Relaxed structures from a DFT study of Na on Ga's site in GaN (P63mc)

They can include metastable forms and reference structures, such as a clean host or a free molecule. Learned potentials proposed many of the starting structures, and made any amorphous part.

A periodic cell (Ga69N70Na, charge +1, atomic moments summing to 2.2 μB), relaxed in r2SCAN:
140
Lattice="9.5516 5.5146 -5.1844 3.1839 11.0292 5.1844 11.1435 -2.7573 5.1844" pbc="T T T"
N 7.955 4.587 -3.226
N 11.143 4.588 -3.225
N 9.551 7.352 -2.973
Ga 6.361 3.668 -2.587
Ga 9.548 3.672 -2.584
Ga 7.918 6.411 -2.569
Ga 11.183 6.41 -2.566
N 18.887 3.55 -0.715
N 6.368 3.674 -0.635
N 9.549 3.677 -0.636
N 12.729 3.674 -0.64
N 15.889 3.672 -0.642
N 7.95 6.427 -0.618
N 11.154 6.425 -0.616
N 14.327 6.434 -0.634
N 9.55 9.203 -0.615
N 12.734 9.189 -0.631
N 11.145 11.946 -0.635
Ga 6.388 1.841 0.008
Ga 9.551 1.839 -0.009
Ga 12.742 1.838 -0.009
Ga 3.245 1.861 0.022
Ga 4.786 4.602 0.008
Ga 7.957 4.588 0.012
Ga 11.14 4.584 0.011
Ga 14.309 4.6 0.004
Ga 17.465 4.606 0.012
Ga 6.362 7.355 0.012
Ga 9.551 7.352 -0.002
Ga 12.741 7.357 0.012
Ga 15.912 7.359 0.005
Ga 7.95 10.112 0.01
Ga 11.15 10.113 0.012
Ga 14.324 10.108 0.007
Ga 12.736 12.857 0.005
N 9.541 1.846 1.941
N 12.748 1.846 1.941
N 4.772 -0.917 1.952
N 3.191 1.842 1.963
N 6.369 1.842 1.958
N 15.922 1.84 1.955
N 1.598 4.601 1.962
N 4.775 4.596 1.958
N 7.955 4.596 1.959
N 11.141 4.593 1.96
N 14.325 4.598 1.953
N 17.502 4.598 1.958
N 6.366 7.349 1.959
N 9.551 7.352 1.951
N 12.736 7.354 1.96
N 15.919 7.355 1.957
N 19.097 7.357 1.957
N 7.957 10.11 1.959
N 11.145 10.111 1.96
N 14.326 10.11 1.958
N 17.507 10.112 1.957
N 9.553 12.864 1.953
N 12.737 12.867 1.957
N 15.919 12.864 1.956
Ga 4.786 0.916 2.6
Ga 7.959 0.92 2.59
Ga 11.144 0.946 2.554
Ga 14.331 0.922 2.589
Ga 3.188 3.681 2.608
Ga 6.366 3.679 2.6
Ga 9.546 3.681 2.594
Ga 12.737 3.681 2.593
Ga 15.909 3.676 2.598
Ga 4.777 6.432 2.601
Ga 7.962 6.434 2.595
Ga 11.142 6.435 2.592
Ga 14.328 6.435 2.592
Ga 17.506 6.435 2.599
Ga 20.694 6.479 2.619
Ga 6.37 9.184 2.593
Ga 9.552 9.189 2.591
Ga 12.737 9.192 2.598
Ga 15.917 9.194 2.597
Ga 19.099 9.2 2.593
Ga 7.966 11.947 2.591
Ga 11.145 11.949 2.592
Ga 14.328 11.945 2.597
Ga 17.514 11.95 2.59
Ga 15.925 14.697 2.595
N 7.955 0.92 4.547
N 14.334 0.924 4.548
N 11.147 1.18 4.465
N 9.538 3.702 4.545
N 12.747 3.704 4.546
N 15.919 3.678 4.549
N 7.962 6.434 4.546
N 11.142 6.435 4.542
N 14.331 6.437 4.541
N 17.512 6.43 4.547
N 3.182 9.185 4.547
N 6.385 9.167 4.546
N 9.553 9.187 4.542
N 19.1 9.185 4.543
N 5.018 11.811 4.46
N 7.988 11.943 4.545
N 11.148 11.948 4.541
N 17.514 11.949 4.54
N 20.677 11.922 4.541
N 6.364 3.678 4.551
N 4.776 6.429 4.551
N 12.738 9.191 4.553
N 15.919 9.193 4.554
N 14.33 11.945 4.553
Na 11.158 -0.92 5.157
Ga 9.515 1.873 5.197
Ga 12.774 1.876 5.203
Ga 7.945 4.606 5.191
Ga 11.141 4.602 5.183
Ga 14.34 4.61 5.192
Ga 6.37 7.334 5.191
Ga 12.736 7.348 5.172
Ga 9.552 7.352 5.183
Ga 15.921 7.351 5.175
Ga 4.788 10.048 5.203
Ga 7.966 10.104 5.185
Ga 11.14 10.112 5.173
Ga 14.327 10.109 5.188
Ga 17.517 10.115 5.173
Ga 20.691 10.092 5.188
Ga 22.271 12.821 5.197
Ga 19.1 12.866 5.185
N 11.143 4.592 7.135
N 14.331 4.596 7.142
N 12.736 7.339 7.123
N 15.92 7.339 7.125
N 9.553 7.354 7.136
N 11.131 10.118 7.123
N 17.526 10.118 7.125
N 14.326 10.11 7.169
Ga 12.709 9.177 7.744
Ga 15.943 9.179 7.726
Ga 12.738 3.687 7.783
Ga 11.14 6.43 7.771
Ga 14.327 6.433 7.774
Ga 9.547 9.191 7.772

A periodic cell (Ga35N36Na, charge +1, net moment 3 μB), relaxed in HSE06:
72
Lattice="9.5516 0 0 4.7758 8.2719 0 0 0 10.3689" pbc="T T T"
Ga 3.232 1.869 0.018
Ga 6.35 1.855 0.01
Ga 7.928 4.622 0.011
Ga 11.194 4.618 0.018
Ga 6.378 7.305 0.011
Ga 12.742 7.325 0.01
N 4.778 4.593 1.945
N 9.553 7.35 1.945
N 3.188 1.841 1.956
N 6.366 1.84 1.954
N 7.957 4.593 1.955
N 11.151 4.592 1.957
N 6.368 7.344 1.953
N 12.739 7.344 1.954
N 9.555 1.835 2.251
Ga 1.652 0.881 2.627
Ga 4.779 0.911 2.594
Ga 7.905 0.883 2.628
Ga 3.194 3.68 2.601
Ga 6.363 3.677 2.598
Ga 9.553 3.741 2.634
Ga 4.777 6.423 2.598
Ga 7.967 6.434 2.593
Ga 11.141 6.435 2.594
N 4.783 0.918 4.537
N 3.195 3.682 4.541
N 6.371 3.681 4.54
N 4.783 6.431 4.54
N 7.97 6.438 4.537
N 11.148 6.439 4.537
N 1.604 0.918 4.571
N 7.959 0.918 4.572
N 9.558 3.687 4.575
Ga 3.204 1.849 5.177
Ga 6.362 1.849 5.181
Ga 9.556 1.84 5.195
Ga 4.783 4.598 5.188
Ga 7.951 4.606 5.181
Ga 11.165 4.607 5.18
Ga 6.373 7.339 5.177
Ga 12.743 7.34 5.181
Ga 9.558 7.356 5.184
N 3.197 1.845 7.12
N 6.358 1.844 7.123
N 4.777 4.593 7.139
N 7.946 4.6 7.123
N 11.159 4.6 7.122
N 6.367 7.336 7.121
N 12.739 7.338 7.122
N 9.553 7.35 7.136
N 9.552 1.836 7.172
Ga 1.618 0.903 7.712
Ga 7.936 0.902 7.736
Ga 9.553 3.703 7.717
Ga 4.779 0.917 7.762
Ga 3.188 3.676 7.765
Ga 6.367 3.674 7.768
Ga 4.776 6.43 7.766
Ga 7.961 6.433 7.764
Ga 11.146 6.434 7.763
N 1.832 0.79 9.638
N 9.562 3.946 9.638
N 7.768 0.806 9.654
N 4.777 0.914 9.72
N 3.196 3.681 9.727
N 6.374 3.677 9.728
N 4.781 6.435 9.727
N 7.971 6.437 9.72
N 11.142 6.435 9.721
Na 9.577 1.851 10.355
Ga 4.785 4.6 10.365
Ga 9.556 7.354 10.363

A periodic cell (Ga35N36Na, net moment 2 μB), relaxed in HSE06:
72
Lattice="9.5516 0 0 4.7758 8.2719 0 0 0 10.3689" pbc="T T T"
Ga 3.209 1.855 0.027
Ga 6.353 1.855 0.025
Ga 4.784 4.599 0.006
Ga 7.936 4.618 0.028
Ga 11.182 4.61 0.031
Ga 6.38 7.327 0.021
Ga 12.742 7.326 0.022
Ga 9.557 7.354 0.003
N 3.186 1.835 1.966
N 6.37 1.835 1.964
N 4.779 4.595 1.954
N 7.965 4.596 1.967
N 11.145 4.596 1.968
N 6.373 7.355 1.964
N 9.554 7.352 1.951
N 12.736 7.354 1.962
N 9.555 1.843 2.134
Ga 1.575 0.93 2.616
Ga 4.779 0.916 2.596
Ga 7.984 0.931 2.612
Ga 3.187 3.675 2.598
Ga 6.372 3.675 2.597
Ga 9.554 3.655 2.622
Ga 4.78 6.436 2.595
Ga 7.963 6.435 2.597
Ga 11.145 6.435 2.597
N 4.784 0.919 4.544
N 3.196 3.682 4.545
N 6.373 3.683 4.544
N 4.785 6.433 4.542
N 7.971 6.438 4.545
N 11.149 6.439 4.544
N 1.62 0.912 4.582
N 7.951 0.912 4.579
N 9.561 3.702 4.588
Ga 3.2 1.844 5.18
Ga 6.368 1.845 5.176
Ga 9.561 1.841 5.154
Ga 4.784 4.6 5.184
Ga 7.962 4.604 5.181
Ga 11.159 4.604 5.181
Ga 6.377 7.348 5.179
Ga 12.743 7.347 5.175
Ga 9.559 7.356 5.184
N 3.204 1.848 7.125
N 6.354 1.848 7.121
N 4.778 4.593 7.14
N 7.944 4.599 7.129
N 11.163 4.6 7.13
N 6.368 7.327 7.123
N 12.74 7.328 7.121
N 9.554 7.35 7.14
N 9.554 1.831 7.157
Ga 1.622 0.899 7.722
Ga 7.934 0.899 7.715
Ga 9.553 3.697 7.714
Ga 4.78 0.919 7.768
Ga 3.19 3.675 7.773
Ga 6.366 3.674 7.772
Ga 4.778 6.429 7.772
Ga 7.96 6.431 7.771
Ga 11.148 6.432 7.769
N 1.833 0.786 9.628
N 7.735 0.788 9.626
N 9.558 3.955 9.63
N 4.782 0.915 9.725
N 3.194 3.678 9.732
N 6.374 3.677 9.732
N 4.783 6.436 9.732
N 7.974 6.436 9.726
N 11.143 6.433 9.725
Na 9.56 1.84 10.307

A periodic cell (Ga35N36Na, charge -2), relaxed in HSE06:
72
Lattice="9.5516 0 0 4.7758 8.2719 0 0 0 10.3689" pbc="T T T"
Na 9.559 1.841 0.005
N 4.778 4.594 1.949
N 9.553 7.35 1.945
N 3.187 1.835 1.956
N 6.368 1.834 1.956
N 7.963 4.594 1.958
N 11.146 4.595 1.957
N 12.736 7.35 1.956
N 6.371 7.351 1.958
N 9.554 1.836 2.205
Ga 1.581 0.925 2.609
Ga 4.778 0.918 2.578
Ga 7.975 0.925 2.606
Ga 3.182 3.672 2.576
Ga 6.375 3.671 2.576
Ga 9.555 3.659 2.609
Ga 4.778 6.438 2.577
Ga 7.96 6.431 2.579
Ga 11.147 6.431 2.578
N 4.784 0.918 4.537
N 3.196 3.682 4.534
N 6.374 3.681 4.535
N 4.784 6.434 4.536
N 7.971 6.439 4.538
N 11.148 6.439 4.537
N 1.625 0.909 4.58
N 7.945 0.909 4.578
N 9.561 3.708 4.581
Ga 3.2 1.843 5.187
Ga 6.369 1.842 5.186
Ga 9.56 1.842 5.163
Ga 4.785 4.599 5.181
Ga 7.964 4.604 5.187
Ga 11.157 4.604 5.187
Ga 6.379 7.35 5.188
Ga 9.56 7.356 5.188
Ga 12.741 7.35 5.186
N 3.204 1.848 7.121
N 6.353 1.847 7.12
N 9.554 1.836 7.125
N 4.779 4.594 7.134
N 7.945 4.602 7.122
N 11.165 4.602 7.122
N 6.369 7.332 7.122
N 12.739 7.331 7.12
N 9.554 7.35 7.142
Ga 1.605 0.913 7.784
Ga 4.778 0.923 7.8
Ga 7.952 0.911 7.783
Ga 3.185 3.674 7.781
Ga 6.373 3.672 7.781
Ga 9.555 3.686 7.785
Ga 4.778 6.436 7.781
Ga 7.956 6.428 7.801
Ga 11.151 6.429 7.8
N 1.778 0.82 9.642
N 7.794 0.822 9.643
N 9.56 3.886 9.642
N 4.784 0.93 9.742
N 3.196 3.681 9.732
N 6.373 3.679 9.732
N 4.783 6.434 9.732
N 7.958 6.431 9.742
N 11.159 6.431 9.742
Ga 9.557 7.354 10.344
Ga 3.177 1.821 10.352
Ga 6.39 1.819 10.351
Ga 4.785 4.599 10.359
Ga 7.992 4.594 10.353
Ga 11.127 4.595 10.352
Ga 6.385 7.38 10.353
Ga 12.732 7.379 10.352

A periodic cell (Ga35N36Na, charge -1, net moment 1 μB), relaxed in HSE06:
72
Lattice="9.5516 0 0 4.7758 8.2719 0 0 0 10.3689" pbc="T T T"
Ga 6.341 1.875 0.027
Ga 4.791 4.603 0
Ga 12.752 7.307 0.025
N 9.56 7.354 1.949
N 3.19 1.838 1.955
N 6.375 1.839 1.966
N 4.785 4.597 1.953
N 7.969 4.597 1.959
N 11.15 4.595 1.956
N 6.377 7.355 1.958
N 12.743 7.354 1.966
N 9.55 1.833 2.179
Ga 1.581 0.928 2.609
Ga 4.776 0.918 2.586
Ga 7.98 0.927 2.629
Ga 3.188 3.676 2.582
Ga 6.382 3.683 2.59
Ga 9.557 3.657 2.608
Ga 4.791 6.438 2.589
Ga 7.966 6.434 2.582
Ga 11.146 6.428 2.586
N 4.787 0.92 4.539
N 3.201 3.684 4.537
N 6.377 3.683 4.542
N 4.788 6.436 4.541
N 7.975 6.44 4.536
N 11.152 6.439 4.539
N 1.623 0.914 4.58
N 7.949 0.911 4.593
N 9.565 3.703 4.58
Ga 3.201 1.845 5.181
Ga 6.367 1.846 5.181
Ga 9.566 1.845 5.164
Ga 4.788 4.601 5.184
Ga 7.97 4.607 5.184
Ga 11.16 4.604 5.182
Ga 12.743 7.344 5.181
Ga 6.385 7.353 5.183
Ga 9.561 7.356 5.185
N 6.356 1.85 7.126
N 9.559 1.837 7.145
N 3.204 1.852 7.12
N 4.783 4.596 7.138
N 7.95 4.601 7.121
N 11.169 4.599 7.121
N 6.372 7.335 7.12
N 12.742 7.331 7.126
N 9.557 7.351 7.141
Ga 7.954 0.912 7.7
Ga 1.62 0.908 7.775
Ga 4.774 0.922 7.778
Ga 3.191 3.677 7.781
Ga 6.378 3.683 7.776
Ga 9.559 3.701 7.779
Ga 4.789 6.434 7.775
Ga 7.959 6.429 7.789
Ga 11.149 6.423 7.78
N 1.784 0.822 9.646
N 7.717 0.777 9.622
N 9.565 3.885 9.646
N 4.803 0.922 9.728
N 3.206 3.686 9.734
N 6.385 3.688 9.733
N 4.796 6.441 9.732
N 7.971 6.438 9.733
N 11.162 6.448 9.73
Ga 3.179 1.837 10.364
Na 9.531 1.823 10.351
Ga 7.999 4.612 10.364
Ga 11.138 4.588 10.362
Ga 6.404 7.372 10.364
Ga 9.556 7.351 10.359

A periodic cell (Ga35N36Na, charge +2), relaxed in HSE06:
72
Lattice="9.5516 0 0 4.7758 8.2719 0 0 0 10.3689" pbc="T T T"
Ga 4.781 4.508 0.043
Ga 9.554 7.364 0.037
Ga 3.396 1.985 0.145
Ga 6.191 1.984 0.143
Ga 6.278 7.2 0.066
Ga 12.836 7.206 0.068
Na 9.722 2.226 0.218
N 7.946 4.615 1.948
N 11.145 4.612 1.942
N 3.167 1.815 1.983
N 6.375 1.816 1.985
N 4.771 4.543 1.976
N 12.755 7.346 1.968
N 6.342 7.35 1.97
N 9.549 7.356 1.972
N 9.546 1.858 2.287
Ga 3.148 3.692 2.637
Ga 6.393 3.692 2.639
Ga 9.543 3.721 2.643
Ga 4.773 6.398 2.63
Ga 7.956 6.438 2.609
Ga 11.14 6.436 2.61
Ga 1.554 0.901 2.665
Ga 4.773 0.881 2.661
Ga 7.989 0.902 2.654
N 7.961 6.459 4.547
N 11.148 6.459 4.547
N 1.62 0.905 4.608
N 4.778 0.93 4.585
N 7.935 0.903 4.602
N 3.177 3.671 4.566
N 6.378 3.67 4.568
N 9.554 3.774 4.57
N 4.778 6.41 4.558
Ga 9.55 1.907 5.041
Ga 3.187 1.843 5.202
Ga 6.369 1.842 5.201
Ga 4.777 4.573 5.191
Ga 7.953 4.633 5.198
Ga 11.153 4.633 5.198
Ga 6.365 7.332 5.182
Ga 12.743 7.335 5.182
Ga 9.554 7.352 5.204
N 9.545 1.97 6.995
N 4.773 4.537 7.141
N 7.915 4.649 7.13
N 11.182 4.647 7.13
N 6.334 7.341 7.139
N 12.767 7.344 7.142
N 3.165 1.825 7.19
N 6.38 1.826 7.189
N 9.549 7.365 7.162
Ga 1.499 0.951 7.518
Ga 8.044 0.953 7.529
Ga 9.548 3.789 7.735
Ga 4.774 0.917 7.769
Ga 3.159 3.676 7.764
Ga 6.387 3.676 7.765
Ga 4.775 6.36 7.756
Ga 7.945 6.466 7.787
Ga 11.156 6.468 7.782
N 0.618 0.46 9.355
N 8.929 0.468 9.367
N 9.556 4.07 9.588
N 3.127 3.646 9.736
N 6.429 3.647 9.733
N 4.781 6.226 9.73
N 7.915 6.57 9.74
N 11.199 6.58 9.736
N 4.79 0.944 9.75
Ga 7.989 4.687 10.366
Ga 11.122 4.711 10.359

A periodic cell (Ga35N36Na, charge +1, net moment 3 μB), relaxed in DD-RSH-CAM:
72
Lattice="9.5516 0 0 4.7758 8.2719 0 0 0 10.3689" pbc="T T T"
Ga 3.236 1.871 0.019
Ga 6.348 1.855 0.009
Ga 7.923 4.626 0.012
Ga 11.198 4.622 0.019
Ga 6.378 7.3 0.011
Ga 12.74 7.323 0.009
N 4.777 4.593 1.945
N 9.553 7.35 1.946
N 3.187 1.841 1.957
N 6.365 1.84 1.954
N 7.957 4.592 1.955
N 11.15 4.591 1.958
N 6.367 7.344 1.953
N 12.739 7.343 1.954
N 9.555 1.835 2.25
Ga 1.655 0.879 2.63
Ga 4.779 0.911 2.593
Ga 7.901 0.881 2.629
Ga 3.194 3.68 2.602
Ga 6.362 3.677 2.598
Ga 9.552 3.745 2.637
Ga 4.776 6.423 2.598
Ga 7.967 6.434 2.593
Ga 11.141 6.435 2.593
N 4.783 0.918 4.538
N 3.195 3.682 4.543
N 6.372 3.681 4.541
N 4.783 6.432 4.541
N 7.969 6.438 4.538
N 11.149 6.439 4.538
N 1.604 0.919 4.572
N 7.96 0.919 4.572
N 9.559 3.686 4.576
Ga 3.204 1.849 5.177
Ga 6.363 1.848 5.181
Ga 9.556 1.839 5.194
Ga 4.784 4.598 5.187
Ga 7.952 4.606 5.181
Ga 11.164 4.607 5.181
Ga 6.373 7.34 5.178
Ga 12.743 7.341 5.181
Ga 9.558 7.356 5.183
N 3.198 1.845 7.122
N 6.357 1.844 7.123
N 4.777 4.593 7.139
N 7.946 4.6 7.125
N 11.16 4.601 7.124
N 6.367 7.335 7.122
N 12.739 7.337 7.123
N 9.553 7.35 7.136
N 9.552 1.835 7.173
Ga 1.618 0.903 7.704
Ga 7.936 0.902 7.732
Ga 9.553 3.702 7.708
Ga 4.779 0.917 7.762
Ga 3.189 3.676 7.764
Ga 6.366 3.674 7.766
Ga 4.776 6.43 7.765
Ga 7.962 6.433 7.764
Ga 11.147 6.435 7.763
N 1.831 0.791 9.637
N 9.562 3.946 9.638
N 7.773 0.809 9.655
N 4.777 0.914 9.721
N 3.196 3.681 9.727
N 6.373 3.677 9.728
N 4.781 6.436 9.728
N 7.972 6.437 9.721
N 11.141 6.435 9.721
Na 9.579 1.853 10.354
Ga 4.785 4.6 10.364
Ga 9.556 7.354 10.363

A periodic cell (Ga35N36Na, net moment 2 μB), relaxed in DD-RSH-CAM:
72
Lattice="9.5516 0 0 4.7758 8.2719 0 0 0 10.3689" pbc="T T T"
Ga 6.385 1.818 0.001
Ga 3.238 1.873 0.044
Ga 4.782 4.598 0
Ga 7.908 4.62 0.03
Ga 11.205 4.629 0.045
Ga 6.366 7.299 0.026
N 4.778 4.593 1.949
N 9.551 7.349 1.948
N 3.189 1.84 1.973
N 6.366 1.835 1.955
N 7.959 4.593 1.965
N 11.151 4.595 1.973
N 12.736 7.349 1.955
N 6.369 7.35 1.964
N 9.566 1.843 2.154
Ga 1.583 0.926 2.625
Ga 4.786 0.912 2.593
Ga 7.98 0.929 2.599
Ga 3.193 3.678 2.604
Ga 6.365 3.667 2.591
Ga 9.556 3.661 2.626
Ga 4.77 6.433 2.59
Ga 7.966 6.436 2.596
Ga 11.146 6.443 2.594
N 4.784 0.915 4.541
N 3.196 3.681 4.547
N 6.369 3.678 4.539
N 4.78 6.431 4.54
N 7.969 6.437 4.543
N 11.147 6.44 4.541
N 1.615 0.91 4.591
N 7.953 0.913 4.573
N 9.558 3.698 4.592
Ga 3.204 1.842 5.175
Ga 6.368 1.839 5.179
Ga 9.553 1.835 5.159
Ga 4.784 4.598 5.187
Ga 7.951 4.604 5.172
Ga 11.16 4.609 5.174
Ga 6.373 7.34 5.175
Ga 9.558 7.354 5.185
Ga 12.739 7.35 5.18
N 3.2 1.845 7.122
N 6.354 1.844 7.12
N 4.776 4.591 7.146
N 7.942 4.599 7.12
N 11.16 4.599 7.12
N 6.367 7.329 7.124
N 9.551 7.348 7.144
N 12.736 7.333 7.121
N 9.549 1.831 7.164
Ga 1.611 0.904 7.683
Ga 9.551 3.693 7.673
Ga 4.781 0.919 7.776
Ga 7.928 0.899 7.774
Ga 3.185 3.674 7.769
Ga 6.367 3.667 7.772
Ga 4.77 6.432 7.772
Ga 7.959 6.427 7.776
Ga 11.149 6.432 7.778
N 1.857 0.778 9.618
N 9.562 3.98 9.615
N 7.807 0.831 9.655
N 4.755 0.913 9.731
N 3.188 3.679 9.735
N 6.367 3.669 9.735
N 4.771 6.435 9.733
N 7.959 6.429 9.733
N 11.135 6.417 9.732
Na 9.596 1.867 10.331
Ga 9.553 7.348 10.365
Ga 12.727 7.377 10.368

A periodic cell (Ga35N36Na, charge -2), relaxed in DD-RSH-CAM:
72
Lattice="9.5516 0 0 4.7758 8.2719 0 0 0 10.3689" pbc="T T T"
Na 9.559 1.841 0.006
N 4.778 4.594 1.95
N 9.553 7.35 1.946
N 3.187 1.834 1.957
N 6.368 1.834 1.957
N 7.963 4.594 1.959
N 11.145 4.594 1.957
N 12.735 7.35 1.957
N 6.371 7.351 1.959
N 9.553 1.835 2.204
Ga 1.581 0.925 2.609
Ga 4.778 0.918 2.577
Ga 7.975 0.925 2.607
Ga 3.182 3.672 2.576
Ga 6.375 3.671 2.576
Ga 9.555 3.659 2.61
Ga 4.778 6.438 2.577
Ga 7.96 6.431 2.578
Ga 11.147 6.431 2.578
N 4.785 0.918 4.538
N 3.196 3.682 4.535
N 6.374 3.681 4.535
N 4.785 6.434 4.536
N 7.971 6.439 4.539
N 11.149 6.439 4.538
N 1.626 0.909 4.581
N 7.945 0.909 4.579
N 9.561 3.708 4.581
Ga 3.2 1.843 5.186
Ga 6.369 1.842 5.186
Ga 9.56 1.842 5.161
Ga 4.785 4.599 5.181
Ga 7.964 4.604 5.187
Ga 11.157 4.605 5.187
Ga 6.379 7.351 5.187
Ga 9.56 7.356 5.187
Ga 12.741 7.35 5.186
N 3.204 1.847 7.122
N 6.353 1.846 7.121
N 9.553 1.836 7.124
N 4.779 4.594 7.135
N 7.944 4.601 7.122
N 11.164 4.602 7.122
N 6.369 7.332 7.122
N 12.738 7.331 7.121
N 9.553 7.35 7.143
Ga 1.605 0.913 7.784
Ga 4.778 0.923 7.8
Ga 7.952 0.911 7.782
Ga 3.185 3.674 7.78
Ga 6.373 3.672 7.78
Ga 9.555 3.686 7.784
Ga 4.778 6.436 7.78
Ga 7.956 6.428 7.801
Ga 11.151 6.429 7.8
N 1.775 0.822 9.644
N 7.798 0.824 9.645
N 9.56 3.883 9.644
N 4.784 0.931 9.743
N 3.196 3.681 9.733
N 6.374 3.679 9.732
N 4.783 6.435 9.733
N 7.958 6.431 9.743
N 11.16 6.431 9.743
Ga 9.557 7.354 10.343
Ga 3.177 1.82 10.35
Ga 6.39 1.819 10.35
Ga 4.785 4.599 10.358
Ga 7.993 4.595 10.352
Ga 11.126 4.596 10.351
Ga 6.386 7.38 10.352
Ga 12.732 7.38 10.35

A periodic cell (Ga35N36Na, charge -1, net moment 1 μB), relaxed in DD-RSH-CAM:
72
Lattice="9.5516 0 0 4.7758 8.2719 0 0 0 10.3689" pbc="T T T"
Ga 6.333 1.883 0.031
Ga 4.79 4.602 -0.001
Ga 12.754 7.295 0.029
N 9.561 7.354 1.95
N 3.19 1.838 1.954
N 6.376 1.839 1.97
N 4.785 4.596 1.953
N 7.969 4.596 1.96
N 11.149 4.594 1.954
N 6.376 7.354 1.959
N 12.743 7.355 1.97
N 9.547 1.831 2.178
Ga 1.582 0.928 2.607
Ga 4.775 0.918 2.585
Ga 7.979 0.927 2.635
Ga 3.187 3.675 2.58
Ga 6.382 3.684 2.591
Ga 9.557 3.657 2.608
Ga 4.793 6.437 2.589
Ga 7.966 6.434 2.581
Ga 11.146 6.427 2.585
N 4.788 0.92 4.539
N 3.201 3.684 4.536
N 6.378 3.683 4.543
N 4.788 6.436 4.543
N 7.976 6.441 4.536
N 11.153 6.44 4.539
N 1.624 0.915 4.579
N 7.949 0.911 4.598
N 9.566 3.704 4.58
Ga 3.201 1.846 5.18
Ga 6.366 1.846 5.183
Ga 9.568 1.846 5.161
Ga 4.787 4.601 5.183
Ga 7.971 4.608 5.183
Ga 11.16 4.603 5.181
Ga 12.743 7.344 5.183
Ga 6.386 7.353 5.182
Ga 9.562 7.356 5.184
N 6.355 1.849 7.13
N 9.562 1.839 7.144
N 3.203 1.853 7.118
N 4.782 4.595 7.139
N 7.95 4.602 7.121
N 11.169 4.598 7.12
N 6.372 7.336 7.12
N 12.742 7.33 7.13
N 9.557 7.351 7.142
Ga 7.958 0.914 7.687
Ga 1.622 0.908 7.777
Ga 4.771 0.922 7.778
Ga 3.19 3.676 7.78
Ga 6.378 3.684 7.775
Ga 9.56 3.702 7.78
Ga 4.791 6.434 7.774
Ga 7.959 6.43 7.789
Ga 11.148 6.421 7.78
N 1.775 0.825 9.648
N 7.714 0.775 9.621
N 9.563 3.878 9.648
N 4.809 0.922 9.728
N 3.205 3.685 9.735
N 6.387 3.691 9.734
N 4.8 6.441 9.733
N 7.971 6.438 9.733
N 11.164 6.453 9.73
Ga 3.179 1.831 10.359
Na 9.529 1.823 10.353
Ga 8.002 4.614 10.363
Ga 11.135 4.59 10.358
Ga 6.407 7.375 10.362
Ga 9.554 7.35 10.358

A periodic cell (Ga35N36Na, charge +2), relaxed in DD-RSH-CAM:
72
Lattice="9.5516 0 0 4.7758 8.2719 0 0 0 10.3689" pbc="T T T"
Ga 4.781 4.512 0.041
Ga 9.555 7.364 0.037
Ga 3.395 1.985 0.146
Ga 6.191 1.984 0.143
Ga 6.278 7.199 0.065
Ga 12.837 7.203 0.067
Na 9.707 2.217 0.229
N 7.947 4.616 1.949
N 11.145 4.612 1.943
N 3.167 1.816 1.985
N 6.376 1.818 1.987
N 4.772 4.544 1.976
N 12.755 7.348 1.969
N 6.343 7.352 1.971
N 9.549 7.357 1.972
N 9.546 1.859 2.297
Ga 3.149 3.694 2.637
Ga 6.393 3.694 2.639
Ga 9.544 3.724 2.645
Ga 4.774 6.4 2.628
Ga 7.957 6.439 2.608
Ga 11.141 6.437 2.608
Ga 1.557 0.901 2.669
Ga 4.773 0.883 2.661
Ga 7.988 0.903 2.658
N 7.962 6.459 4.547
N 11.148 6.458 4.547
N 1.622 0.904 4.612
N 4.778 0.93 4.586
N 7.934 0.903 4.606
N 3.177 3.673 4.568
N 6.379 3.671 4.569
N 9.554 3.776 4.571
N 4.779 6.41 4.557
Ga 9.55 1.908 5.034
Ga 3.189 1.844 5.201
Ga 6.367 1.843 5.201
Ga 4.778 4.575 5.191
Ga 7.953 4.633 5.199
Ga 11.153 4.633 5.199
Ga 6.366 7.33 5.181
Ga 12.742 7.332 5.181
Ga 9.554 7.352 5.203
N 9.545 1.972 6.988
N 4.773 4.538 7.142
N 7.916 4.648 7.132
N 11.181 4.646 7.132
N 6.335 7.341 7.137
N 12.766 7.342 7.14
N 3.165 1.826 7.19
N 6.38 1.827 7.189
N 9.549 7.366 7.164
Ga 1.497 0.951 7.506
Ga 8.046 0.952 7.516
Ga 9.548 3.787 7.736
Ga 4.774 0.918 7.769
Ga 3.16 3.676 7.764
Ga 6.387 3.677 7.765
Ga 4.775 6.363 7.755
Ga 7.945 6.467 7.786
Ga 11.156 6.467 7.78
N 0.612 0.463 9.35
N 8.932 0.468 9.361
N 9.556 4.054 9.593
N 3.129 3.648 9.738
N 6.427 3.649 9.736
N 4.781 6.229 9.73
N 7.916 6.568 9.74
N 11.198 6.576 9.736
N 4.79 0.944 9.752
Ga 7.99 4.685 10.364
Ga 11.121 4.707 10.358
